Relaxed structures: Li2TlSbBr6

In Li2TlSbBr6, one Br atom in 18 was replaced by Se, Te or I. All runs used one cell of 30 atoms, in which the atoms and the lattice relaxed.

Li2TlSbBr6 (R-3), relaxed in r2SCAN:
{"group": "R-3", "cell": {"a": 6.938, "c": 23.794}, "sites": [["Br", "18f", 0.0016, 0.6628, 0.4345], ["Li", "6c", 0, 0, 0.1697], ["Sb", "3b", 0, 0, 0.5], ["Tl", "3a", 0, 0, 0]]}

Li2TlSbBr6 (R-3), relaxed in PBEsol:
{"group": "R-3", "cell": {"a": 6.841, "c": 23.44}, "sites": [["Br", "18f", 0.0012, 0.6599, 0.4339], ["Li", "6c", 0, 0, 0.1682], ["Sb", "3b", 0, 0, 0.5], ["Tl", "3a", 0, 0, 0]]}

Se substituting for Br in Li2TlSbBr6 (R-3), 1 in 18, relaxed in r2SCAN:
30
Lattice="3.4503 2.0161 7.8515 -6.9224 -3.9834 7.849 -0.0108 -11.9802 -0.0247" pbc="T T T"
Li 0.006 -3.919 3.774
Sb -0.013 -7.997 3.914
Li -3.479 -6.023 4.036
Li 0.023 -0.041 3.953
Br -4.664 -11.974 5.452
Br -1.15 -10.025 5.465
Se -4.613 -7.965 5.477
Br 2.323 -7.984 5.47
Br -1.189 -5.983 5.48
Br -4.63 -4.008 5.454
Br 2.305 -3.982 5.481
Br -1.133 -1.983 5.46
Br 2.299 -0.01 5.481
Tl -3.595 -9.831 7.733
Tl -6.895 -4.12 7.903
Tl -0.039 -3.972 7.85
Br -5.752 -13.988 10.193
Br -2.363 -11.962 10.167
Br -5.771 -9.924 10.218
Br 1.112 -9.894 10.187
Br -2.364 -7.955 10.216
Br 1.128 -5.983 10.17
Br -2.348 -3.988 10.218
Br 1.163 -1.986 10.189
Br -5.747 -5.952 10.253
Li -3.47 -13.937 11.663
Sb -0.04 -11.945 11.723
Li -0.057 -7.892 11.72
Li -3.497 -9.995 11.809
Sb -3.255 -5.984 11.951

Se substituting for Br in Li2TlSbBr6 (R-3), 1 in 18, relaxed in PBEsol:
30
Lattice="3.3958 1.9927 7.7203 -6.8266 -3.9187 7.719 -0.0036 -11.8164 -0.0338" pbc="T T T"
Tl 0.02 -0.135 0.05
Sb -0.008 -7.885 3.839
Li 0.011 -3.878 3.759
Li -3.429 -5.934 3.92
Li 0.013 -0.027 3.867
Br -4.596 -11.785 5.374
Br -1.141 -9.899 5.385
Br 2.314 -7.876 5.383
Se -4.517 -7.841 5.412
Br -1.168 -5.876 5.393
Br -4.571 -3.969 5.383
Br 2.25 -3.951 5.397
Br -1.106 -1.951 5.388
Br 2.248 0.017 5.4
Tl -3.536 -9.672 7.597
Tl -0.036 -3.909 7.718
Br -5.666 -13.796 9.995
Br -2.346 -11.785 9.972
Br -5.687 -9.771 10.014
Br 1.107 -9.739 9.997
Br -2.326 -7.862 10.019
Br 1.089 -5.895 9.981
Br -2.302 -3.9 10.022
Br 1.147 -1.964 10.01
Br -5.675 -5.859 10.069
Li -3.419 -13.745 11.487
Sb -0.044 -11.775 11.523
Li -3.441 -9.84 11.577
Li -0.062 -7.781 11.552
Sb -3.223 -5.891 11.741

Se substituting for Br in Li2TlSbBr6 (R-3), 1 in 18, relaxed in HSE06:
30
Lattice="3.4507 2.022 7.9595 -6.9486 -3.9958 7.9682 -0.0165 -12.007 -0.0247" pbc="T T T"
Tl 0.02 -0.167 0.07
Li -0.007 -3.926 3.813
Sb -0.021 -8.013 3.971
Li 0.007 -0.035 4.019
Li -3.499 -6.047 4.118
Br -4.677 -11.998 5.489
Br -1.167 -10.029 5.512
Se -4.634 -8.007 5.52
Br 2.316 -8.016 5.512
Br -1.185 -5.996 5.528
Br -4.658 -4.012 5.503
Br 2.317 -3.969 5.517
Br -1.129 -2.002 5.497
Br 2.329 -0.029 5.53
Tl -3.637 -9.832 7.832
Tl -0.052 -3.982 7.969
Br 1.116 -5.985 10.348
Br -5.795 -14.033 10.392
Br -2.379 -11.979 10.351
Br -5.788 -9.951 10.408
Br 1.106 -9.93 10.366
Br -2.414 -7.954 10.388
Br -5.747 -5.948 10.441
Br -2.372 -4.015 10.407
Br 1.142 -1.991 10.361
Li -3.493 -13.956 11.831
Sb -0.058 -11.975 11.891
Li -0.073 -7.901 11.882
Li -3.522 -10.036 11.981
Sb -3.286 -6.002 12.115

Te substituting for Br in Li2TlSbBr6 (R-3), 1 in 18, spin-polarized, relaxed in r2SCAN:
30
Lattice="3.5682 1.9518 7.9608 -6.9729 -3.9672 7.9052 0.0389 -11.9059 0.0324" pbc="T T T"
Tl 0.005 -0.104 0.019
Br 1.019 -1.978 2.346
Li 0.083 -3.916 3.811
Sb 0.096 -7.937 3.928
Li -3.368 -5.959 3.872
Li 0.056 -0.095 3.935
Sb -3.498 -2.013 4.028
Br -1.14 -9.963 5.444
Br 2.39 -7.956 5.522
Br -1.115 -5.917 5.466
Br -1.145 -1.972 5.533
Br 2.242 0.057 5.502
Br -4.619 -11.795 5.588
Br -4.635 -4.181 5.571
Br 2.33 -4.026 5.576
Te -4.792 -7.684 5.934
Tl 0.018 -4.019 7.912
Tl -3.273 -9.934 8.059
Br -5.71 -13.923 10.271
Br -5.696 -9.874 10.287
Br 1.257 -5.996 10.335
Br -2.235 -11.951 10.45
Br 1.203 -10.041 10.376
Br -2.216 -3.943 10.388
Br 1.229 -2.006 10.369
Br -2.125 -7.984 10.473
Li 0.222 -8.045 11.743
Li -3.462 -13.931 11.812
Sb -3.387 -5.926 12.024
Li -3.369 -9.902 12.053

Te substituting for Br in Li2TlSbBr6 (R-3), 1 in 18, spin-polarized, relaxed in PBEsol:
30
Lattice="3.4905 1.9369 7.8153 -6.8825 -3.8887 7.7764 0.0336 -11.7095 0.008" pbc="T T T"
Tl -0.005 -0.155 0.011
Br 1.025 -1.965 2.309
Li 0.068 -3.855 3.808
Li 0.019 -0.078 3.844
Sb 0.084 -7.816 3.861
Sb -3.472 -1.978 3.955
Br -1.142 -9.806 5.394
Br 2.393 -7.837 5.419
Br -1.108 -5.798 5.383
Br 2.162 0.075 5.407
Br -4.57 -11.594 5.485
Br -4.582 -4.179 5.458
Br 2.303 -3.972 5.504
Br -1.125 -1.944 5.452
Te -4.679 -7.446 5.851
Tl 0.012 -3.926 7.771
Tl -3.332 -9.649 7.854
Br -5.666 -13.7 10.056
Br -5.626 -9.681 10.106
Br 1.206 -5.894 10.121
Br 1.204 -1.952 10.147
Br -2.243 -11.715 10.192
Br 1.167 -9.823 10.185
Br -2.125 -7.838 10.243
Br -2.215 -3.851 10.154
Li -3.442 -13.69 11.592
Li 0.147 -7.838 11.619
Li 0.173 -3.938 11.56
Li -3.364 -9.725 11.77
Sb -3.354 -5.809 11.815

Te substituting for Br in Li2TlSbBr6 (R-3), 1 in 18, spin-polarized, relaxed in HSE06:
30
Lattice="3.5764 1.9631 8.0705 -7.0008 -3.9581 8.0116 0.0557 -11.9397 0.0168" pbc="T T T"
Br 0.989 -1.963 2.395
Li -3.389 -5.964 3.925
Li 0.089 -3.916 3.851
Sb 0.098 -7.953 3.98
Li 0.072 -0.098 4.003
Sb -3.512 -2.013 4.094
Br -1.144 -9.969 5.476
Br -1.096 -5.931 5.507
Br 2.292 0.051 5.538
Br -4.599 -11.802 5.625
Br 2.382 -7.979 5.556
Br -4.664 -4.19 5.622
Br 2.347 -4.011 5.604
Br -1.149 -1.979 5.576
Te -4.811 -7.7 5.915
Tl -6.974 -4.056 8.042
Tl 0.037 -4.036 8
Tl -3.313 -9.951 8.191
Br -5.738 -13.939 10.44
Br 1.209 -10.085 10.534
Br -5.712 -9.878 10.456
Br 1.259 -5.988 10.506
Br -2.221 -3.933 10.532
Br -2.231 -11.951 10.631
Br -2.119 -7.99 10.65
Br 1.201 -1.991 10.555
Li -3.459 -13.954 11.938
Li 0.253 -8.081 11.864
Sb -3.401 -5.916 12.145
Li -3.357 -9.898 12.239

I substituting for Br in Li2TlSbBr6 (R-3), 1 in 18, relaxed in r2SCAN:
30
Lattice="3.5247 1.9331 7.9378 -6.9364 -4.1159 7.9515 -0.0131 -12.0752 0.1262" pbc="T T T"
Li 0.03 -4.057 3.895
Sb 0.021 -8.084 4.017
Li -3.415 -6.005 4.034
Sb -3.46 -2.056 3.997
Li -0.009 -0.059 3.988
Br 2.244 0.013 5.496
Br -4.672 -12.105 5.63
Br -1.158 -10.122 5.568
Br 2.338 -8.091 5.611
Br -1.145 -6.03 5.55
Br 2.271 -4.083 5.552
Br -4.606 -4.044 5.558
Br -1.128 -2.027 5.558
I -4.677 -7.994 5.916
Tl -6.934 -4.164 7.953
Tl 0 -4.106 7.986
Tl -3.311 -10.308 8.09
Br -5.736 -14.236 10.424
Br -5.724 -10.185 10.402
Br 1.218 -10.161 10.436
Br -5.82 -6.171 10.363
Br 1.153 -6.147 10.435
Br -2.249 -4.13 10.437
Br 1.256 -2.171 10.375
Br -2.301 -12.261 10.508
Br -2.236 -8.215 10.475
Li 0.093 -8.214 11.867
Li -3.477 -14.218 11.955
Sb -3.469 -6.159 11.988
Li -3.452 -10.198 12.08

I substituting for Br in Li2TlSbBr6 (R-3), 1 in 18, relaxed in PBEsol:
30
Lattice="3.4704 1.9162 7.8219 -6.8395 -4.041 7.8303 -0.0079 -11.9006 0.1053" pbc="T T T"
Li -3.378 -5.916 3.938
Li 0.022 -3.99 3.871
Sb -3.409 -2.017 3.932
Li -0.009 -11.944 4.011
Sb 0.018 -7.964 3.952
Br 2.217 0.029 5.432
Br -4.605 -11.898 5.542
Br -1.147 -9.988 5.499
Br 2.328 -7.969 5.534
Br -1.142 -5.921 5.475
Br -4.566 -4.01 5.479
Br 2.239 -4.035 5.476
Br -1.082 -2.004 5.481
I -4.574 -7.881 5.794
Tl 3.465 1.89 7.816
Tl 0.011 -4.036 7.857
Tl -3.289 -10.126 7.956
Br -5.638 -10.001 10.227
Br -5.756 -6.06 10.179
Br -2.212 -4.037 10.245
Br 1.238 -2.126 10.196
Br -5.648 -14.03 10.25
Br -2.283 -12.057 10.321
Br 1.205 -9.983 10.261
Br -2.202 -8.092 10.283
Br 1.123 -6.044 10.257
Li 0.075 -8.07 11.738
Li -3.411 -13.996 11.806
Sb -3.425 -6.052 11.781
Li -3.401 -10.033 11.856

I substituting for Br in Li2TlSbBr6 (R-3), 1 in 18, relaxed in HSE06:
30
Lattice="3.5295 1.9426 8.0406 -6.9539 -4.1144 8.0527 -0.0062 -12.1034 0.117" pbc="T T T"
Tl -0.003 -0.044 0.025
Li 0.027 -4.063 3.933
Sb -3.474 -2.058 4.048
Li -0.012 -0.056 4.048
Sb 0.023 -8.101 4.073
Li -3.414 -6.01 4.076
Br 2.27 0.006 5.537
Br -1.161 -10.133 5.611
Br 2.338 -8.115 5.64
Br -1.132 -6.048 5.594
Br 2.278 -4.068 5.591
Br -4.621 -4.035 5.592
Br -1.151 -2.043 5.593
Br -4.657 -12.142 5.666
I -4.685 -8.021 5.924
Tl 0.005 -4.114 8.097
Tl -3.332 -10.302 8.193
Br -5.84 -6.161 10.528
Br 1.244 -2.177 10.538
Br -5.76 -14.257 10.586
Br -5.733 -10.203 10.573
Br 1.238 -10.178 10.595
Br -2.247 -8.23 10.641
Br 1.162 -6.144 10.597
Br -2.248 -4.13 10.594
Br -2.308 -12.257 10.657
Li 0.103 -8.225 11.992
Li -3.483 -14.235 12.071
Sb -3.479 -6.158 12.135
Li -3.454 -10.206 12.225
